Relaxed structures: Zr8Au4Zn3Hg

In Zr8Au4Zn3Hg, every Au atom was replaced by Cu, Ag or Pt. Each began in the structure of Zr8Au4Zn3Hg, and the atoms and the lattice relaxed within its symmetry.

Zr8Au4Zn3Hg (Immm), relaxed in r2SCAN (VASP):
{"group": "Immm", "cell": {"a": 6.239, "b": 8.331, "c": 11.866}, "sites": [["Au", "2a", 0, 0, 0], ["Au", "2c", 0, 0, 0.5], ["Au", "4j", 0, 0.5, 0.2542], ["Hg", "2d", 0, 0.5, 0], ["Zn", "2b", 0, 0.5, 0.5], ["Zn", "4i", 0, 0, 0.2544], ["Zr", "16o", 0.2483, 0.2544, 0.3741]]}

Zr8Cu4Zn3Hg (Immm), held on the lattice of Zr8Au4Zn3Hg, relaxed in PBEsol (VASP):
{"group": "Immm", "cell": {"a": 6.033, "b": 8.273, "c": 11.968}, "sites": [["Cu", "2a", 0, 0, 0], ["Cu", "2c", 0, 0, 0.5], ["Cu", "4j", 0, 0.5, 0.2486], ["Hg", "2d", 0, 0.5, 0], ["Zn", "2b", 0, 0.5, 0.5], ["Zn", "4i", 0, 0, 0.2587], ["Zr", "16o", 0.2485, 0.2581, 0.3739]]}
